Relaxed structures: BaEu4Ca

In BaEu4Ca, every Ca atom was replaced by Li, Y or La. Each began in the structure of BaEu4Ca, and the atoms and the lattice relaxed within its symmetry.

BaEu4Ca (P4/mmm), spin-polarized, relaxed in PBEsol:
{"group": "P4/mmm", "cell": {"a": 3.884, "c": 16.442}, "sites": [["Ba", "1a", 0, 0, 0], ["Ca", "1d", 0.5, 0.5, 0.5], ["Eu", "2g", 0, 0, 0.3374], ["Eu", "2h", 0.5, 0.5, 0.185]]}

BaEu4Li (P4/mmm), spin-polarized, relaxed in r2SCAN:
{"group": "P4/mmm", "cell": {"a": 4.025, "c": 15.935}, "sites": [["Ba", "1a", 0, 0, 0], ["Eu", "2g", 0, 0, 0.3675], ["Eu", "2h", 0.5, 0.5, 0.2119], ["Li", "1d", 0.5, 0.5, 0.5]]}

BaEu4Y (P4/mmm), spin-polarized, relaxed in r2SCAN:
{"group": "P4/mmm", "cell": {"a": 3.911, "c": 17.201}, "sites": [["Ba", "1a", 0, 0, 0], ["Eu", "2g", 0, 0, 0.3519], ["Eu", "2h", 0.5, 0.5, 0.1996], ["Y", "1d", 0.5, 0.5, 0.5]]}

BaEu4La (P4/mmm), spin-polarized, relaxed in r2SCAN:
{"group": "P4/mmm", "cell": {"a": 3.996, "c": 17.171}, "sites": [["Ba", "1a", 0, 0, 0], ["Eu", "2g", 0, 0, 0.3489], ["Eu", "2h", 0.5, 0.5, 0.1984], ["La", "1d", 0.5, 0.5, 0.5]]}

BaEu4La (P4/mmm), spin-polarized, relaxed in HSE06:
{"group": "P4/mmm", "cell": {"a": 4.181, "c": 17.74}, "sites": [["Ba", "1a", 0, 0, 0], ["Eu", "2g", 0, 0, 0.3533], ["Eu", "2h", 0.5, 0.5, 0.1879], ["La", "1d", 0.5, 0.5, 0.5]]}

BaEu4La (P4/mmm), spin-polarized, relaxed in HSEsol:
{"group": "P4/mmm", "cell": {"a": 4.087, "c": 17.389}, "sites": [["Ba", "1a", 0, 0, 0], ["Eu", "2g", 0, 0, 0.3526], ["Eu", "2h", 0.5, 0.5, 0.1875], ["La", "1d", 0.5, 0.5, 0.5]]}

BaEu4Y (P4/mmm), held on the lattice of BaEu4Ca, spin-polarized, relaxed in PBEsol:
{"group": "P4/mmm", "cell": {"a": 3.887, "c": 16.417}, "sites": [["Ba", "1a", 0, 0, 0], ["Eu", "2g", 0, 0, 0.3544], ["Eu", "2h", 0.5, 0.5, 0.1956], ["Y", "1d", 0.5, 0.5, 0.5]]}

BaEu4Y (P4/mmm), held on the lattice of BaEu4Ca, spin-polarized, relaxed in r2SCAN:
{"group": "P4/mmm", "cell": {"a": 4.045, "c": 17.261}, "sites": [["Ba", "1a", 0, 0, 0], ["Eu", "2g", 0, 0, 0.3557], ["Eu", "2h", 0.5, 0.5, 0.2034], ["Y", "1d", 0.5, 0.5, 0.5]]}
